Trigonal BiTiO3 from first principles

BiTiO3 was built from BiFeO3 (C2/m) by relaxing it anew from a structure of space group R3c, then replacing Fe by Ti.

Structure relaxed by PBEsol in the program Quantum ESPRESSO. Relaxed separately: the machine-learned potential MACE-MPA-0.

Computing times, on virtual CPUs of a shared Intel Xeon (Granite Rapids) server
Method | k-points | One run
PBEsol (Quantum ESPRESSO) | 7×7×7 | not given
r2SCAN (our DFT code) | 7×7×7 | 31 s on 1 CPU
HSE06 (our DFT code) | 4×4×4 | 1.9 min on 2 CPUs
MACE-MPA-0 | n/a | under 1 s on 1 CPU
One run is the wall time to compute the 10-atom cell from scratch, at fixed geometry with those k-points, plus any analysis of its bands, orbitals and charges, which differs between methods.

A machine-learned potential finds that this structure, once disturbed, distorts and gains at least 13 meV per atom. The density of states is a broadened average over interpolated bands, and can be 20% or more from the value at the Fermi level itself.

data_BiTiO3
_symmetry_space_group_name_H-M 'R-3c'
_symmetry_Int_Tables_number 167
_cell_length_a 5.701
_cell_length_b 5.701
_cell_length_c 12.678
_cell_angle_alpha 90
_cell_angle_beta 90
_cell_angle_gamma 120
loop_
_atom_site_label
_atom_site_fract_x
_atom_site_fract_y
_atom_site_fract_z
O1 0 0.5791 0.25
Ti1 0 0 0
Bi1 0 0 0.25

Property | PBEsol | MACE-MPA-0
Formation energy (eV/atom) | −2.113 | n/a
Volume per atom (Å³) | 11.90 | 12.53
Density of states at E_F (states/eV per atom) | 0.42 | n/a

It has no band gap in PBEsol, and the states at the Fermi level are mainly Ti d.

At 0 K, MACE-MPA-0 finds it unstable, with imaginary vibration at the zone centre (down to 144i cm⁻¹).